In3AlGaN2Sb3 (Cm)

In3AlGaN2Sb3 was built from In3Al2N2As3 (Cm; itself made from InAs by substitution) by replacing 50% of the Al by Ga in an ordered pattern, then replacing As by Sb.

How was it computed?
The geometry is from PBE (420 eV cutoff) under symmetry constraints. Values from the machine-learned potential SevenNet-l3i5 follow a separate relaxation.

Computing times, on virtual CPUs of a shared Intel Xeon (Granite Rapids) server
Method | k-points | One run
PBE | 8×6×8 | 4.4 min on 2 CPUs
r2SCAN | 8×6×8 | 3.5 min on 2 CPUs
SevenNet-l3i5 | n/a | under 1 s on 1 CPU
One run is the wall time to compute the 10-atom cell from scratch, at fixed geometry with those k-points, plus any analysis of its bands, orbitals and charges, which differs between methods.

The density of states is a broadened average over interpolated bands, and can be 20% or more from the value at the Fermi level itself.

Where are the atoms?
The crystal is monoclinic, Cm (No. 8), with a = 21.176 Å, b = 4.014 Å, c = 5.840 Å, β = 105.8°. Its sites are N 2a (0.3805, 0, 0.361), 2a (0.2203, 0, 0.225); Ga 2a (0.8909, 0, 0.213); Al 2a (0.3018, 0, 0.459); Sb 2a (0.9979, 0, 0.040), 2a (0.8073, 0, 0.770), 2a (0.5961, 0, 0.631); In 2a (0.4631, 0, 0.682), 2a (0.7104, 0, 0.021), 2a (0.1317, 0, 0.347).

What does the calculation predict?
Property | PBE | SevenNet-l3i5
Formation energy (eV/atom) | 0.029 | 0.034
Volume per atom (Å³) | 23.89 | 24.73
Bulk modulus (GPa) | n/a | 37
Density of states at E_F (states/eV per atom) | 0.18 | n/a

It has no band gap in PBE.

What is known of its stability?
At 0 K, SevenNet-l3i5 finds it unstable, with imaginary vibration in a supercell of 80 atoms (down to 289i cm⁻¹). In PBE it is unstable against its elements.